Relaxed structures: Mg2Ge

The crystal structure of Mg2Ge was changed from Fm-3m to Pnma, P-62m or P4/nmm. The composition was held, and the atoms and the lattice relaxed within each structure's symmetry.

Mg2Ge (Fm-3m), relaxed in LAK (VASP):
{"group": "Fm-3m", "cell": {"a": 6.391}, "sites": [["Ge", "4a", 0, 0, 0], ["Mg", "8c", 0.25, 0.25, 0.25]]}

Mg2Ge (Fm-3m), relaxed in LDA (SIESTA):
{"group": "Fm-3m", "cell": {"a": 6.317}, "sites": [["Ge", "4a", 0, 0, 0], ["Mg", "8c", 0.25, 0.25, 0.25]]}

Mg2Ge (Pnma), relaxed in r2SCAN (VASP):
{"group": "Pnma", "cell": {"a": 7.045, "b": 4.206, "c": 8.033}, "sites": [["Ge", "4c", 0.2476, 0.75, 0.6243], ["Mg", "4c", 0.0318, 0.25, 0.8341], ["Mg", "4c", 0.1395, 0.25, 0.4383]]}

Mg2Ge (Pnma), relaxed in PBEsol (Quantum ESPRESSO):
{"group": "Pnma", "cell": {"a": 7.05, "b": 4.196, "c": 8.071}, "sites": [["Ge", "4c", 0.2474, 0.75, 0.6271], ["Mg", "4c", 0.0327, 0.25, 0.8341], ["Mg", "4c", 0.1397, 0.25, 0.4395]]}

Mg2Ge (Pnma), relaxed in LAK (VASP):
{"group": "Pnma", "cell": {"a": 7.074, "b": 4.224, "c": 8.057}, "sites": [["Ge", "4c", 0.2478, 0.75, 0.6271], ["Mg", "4c", 0.0339, 0.25, 0.8342], ["Mg", "4c", 0.1387, 0.25, 0.4409]]}

Mg2Ge (Pnma), relaxed in LDA (SIESTA):
{"group": "Pnma", "cell": {"a": 6.999, "b": 4.166, "c": 7.997}, "sites": [["Ge", "4c", 0.2474, 0.75, 0.6272], ["Mg", "4c", 0.0329, 0.25, 0.8344], ["Mg", "4c", 0.1392, 0.25, 0.4398]]}

Mg2Ge (P-62m), relaxed in r2SCAN (VASP):
{"group": "P-62m", "cell": {"a": 7.072, "c": 4.106}, "sites": [["Ge", "1a", 0, 0, 0], ["Ge", "2d", "1/3", "2/3", 0.5], ["Mg", "3f", 0, 0.5937, 0], ["Mg", "3g", 0, 0.2565, 0.5]]}

Mg2Ge (P-62m), relaxed in PBEsol (Quantum ESPRESSO):
{"group": "P-62m", "cell": {"a": 7.103, "c": 4.086}, "sites": [["Ge", "1a", 0, 0, 0], ["Ge", "2d", "1/3", "2/3", 0.5], ["Mg", "3f", 0, 0.5941, 0], ["Mg", "3g", 0, 0.2568, 0.5]]}

Mg2Ge (P-62m), relaxed in LAK (VASP):
{"group": "P-62m", "cell": {"a": 7.101, "c": 4.122}, "sites": [["Ge", "1a", 0, 0, 0], ["Ge", "2d", "1/3", "2/3", 0.5], ["Mg", "3f", 0, 0.5947, 0], ["Mg", "3g", 0, 0.256, 0.5]]}

Mg2Ge (P-62m), relaxed in LDA (SIESTA):
{"group": "P-62m", "cell": {"a": 7.049, "c": 4.061}, "sites": [["Ge", "1a", 0, 0, 0], ["Ge", "2d", "1/3", "2/3", 0.5], ["Mg", "3f", 0, 0.5949, 0], ["Mg", "3g", 0, 0.2567, 0.5]]}

Mg2Ge (P4/nmm), relaxed in r2SCAN (VASP):
{"group": "P4/nmm", "origin": 2, "cell": {"a": 4.191, "c": 6.905}, "sites": [["Ge", "2c", 0.25, 0.25, 0.2556], ["Mg", "2a", 0.25, 0.75, 0], ["Mg", "2c", 0.25, 0.25, 0.6423]]}

Mg2Ge (P4/nmm), relaxed in PBEsol (Quantum ESPRESSO):
{"group": "P4/nmm", "origin": 2, "cell": {"a": 4.179, "c": 6.956}, "sites": [["Ge", "2c", 0.25, 0.25, 0.257], ["Mg", "2a", 0.25, 0.75, 0], ["Mg", "2c", 0.25, 0.25, 0.6428]]}

Mg2Ge (P4/nmm), relaxed in LAK (VASP):
{"group": "P4/nmm", "origin": 2, "cell": {"a": 4.211, "c": 6.927}, "sites": [["Ge", "2c", 0.25, 0.25, 0.2589], ["Mg", "2a", 0.25, 0.75, 0], ["Mg", "2c", 0.25, 0.25, 0.6478]]}

Mg2Ge (P4/nmm), relaxed in LDA (SIESTA):
{"group": "P4/nmm", "origin": 2, "cell": {"a": 4.148, "c": 6.9}, "sites": [["Ge", "2c", 0.25, 0.25, 0.2573], ["Mg", "2a", 0.25, 0.75, 0], ["Mg", "2c", 0.25, 0.25, 0.6435]]}
